Relaxed structures: InAs

The outermost plane of As on both faces of a (110) film of InAs was replaced by N or Sb. The film has 10 atoms in its cell. They relaxed, at the in-plane lattice that an earlier step gave it.

A (110) film of InAs, about 11 Å thick, relaxed in PBE (VASP):
10
Lattice="6.1734 0 0 0 4.3653 0 0 0 21.7305" pbc="T T F"
As 4.712 0 6.229
In 3.406 2.183 6.963
In 6.015 0 8.589
As 1.401 2.183 8.686
As 4.545 0 10.865
In 2.971 2.183 10.865
As 1.401 2.183 13.044
In 6.015 0 13.141
In 3.406 2.183 14.768
As 4.712 0 15.502

A (110) film of InAs, about 11 Å thick, with N for the outermost As, relaxed in PBE (VASP):
10
Lattice="6.1734 0 0 0 4.3653 0 0 0 22.242" pbc="T T F"
N 4.404 0 7.376
In 3.723 2.183 7.406
In 6.012 0 8.804
As 1.416 2.183 8.852
As 4.552 0 11.121
In 2.921 2.183 11.121
In 6.012 0 13.438
As 1.416 2.183 13.39
In 3.723 2.183 14.836
N 4.404 0 14.866

A (110) film of InAs, about 11 Å thick, with Sb for the outermost As, relaxed in PBE (VASP):
10
Lattice="6.1734 0 0 0 4.3653 0 0 0 22.242" pbc="T T F"
Sb 4.775 0 6.232
In 3.299 2.183 7.152
In 6.023 0 8.835
As 1.407 2.183 8.973
As 4.568 0 11.121
In 3.007 2.183 11.121
As 1.407 2.183 13.269
In 6.023 0 13.407
In 3.299 2.183 15.09
Sb 4.775 0 16.01
